Relaxed structures: HgAsP

Films of HgAsP with (11-20) faces were cut to different thicknesses. Each has the bulk's composition, and bare surfaces. The in-plane lattice was held at the bulk's, and all atoms relaxed.

HgAsP (P3m1), relaxed in PBEsol:
{"group": "P3m1", "cell": {"a": 3.414, "c": 6.856}, "sites": [["As", "1c", "2/3", "1/3", 0.5829], ["Hg", "1b", "1/3", "2/3", 0.0045], ["P", "1a", 0, 0, 0.3903]]}

The (11-20) surface of HgAsP (P3m1), 5.2 Å film, relaxed in PBEsol:
9
Lattice="6.8549 0 0 0 5.9128 0 0 0 16.4922" pbc="T T F"
Hg 0.016 3.041 6.416
As 2.887 0.815 6.993
P 4.252 4.811 7.138
Hg 6.775 0.455 8.246
P 4.274 2.15 8.246
As 2.519 3.711 8.246
P 4.252 4.811 9.355
As 2.887 0.815 9.499
Hg 0.016 3.041 10.076

The (11-20) surface of HgAsP (P3m1), 7.0 Å film, relaxed in PBEsol:
12
Lattice="6.8549 0 0 0 5.9128 0 0 0 18.2384" pbc="T T F"
As 3.26 1.486 6.329
P 4.351 5.329 6.585
Hg 0.921 1.463 7.629
As 2.63 4.515 7.892
P 3.701 2.479 8.38
Hg 6.007 5.422 8.639
Hg 6.007 2.466 9.599
P 3.701 5.435 9.859
As 2.63 1.559 10.346
Hg 0.921 4.42 10.609
P 4.351 2.373 11.653
As 3.26 4.443 11.909

The (11-20) surface of HgAsP (P3m1), 10.5 Å film, relaxed in PBEsol:
18
Lattice="6.8549 0 0 0 5.9128 0 0 0 21.7306" pbc="T T F"
As 3.136 0.825 6.499
P 4.659 4.945 6.604
Hg 0.327 5.883 7.232
Hg 0.069 2.843 7.557
As 3.111 3.925 8.033
P 4.062 1.79 8.401
As 2.393 0.998 9.909
P 3.695 4.938 10.094
Hg 6.425 3.417 10.472
Hg 6.425 0.461 11.259
P 3.695 1.981 11.637
As 2.393 3.955 11.822
P 4.062 4.746 13.33
As 3.111 0.969 13.698
Hg 0.069 5.8 14.174
Hg 0.327 2.927 14.498
P 4.659 1.988 15.127
As 3.136 3.781 15.231
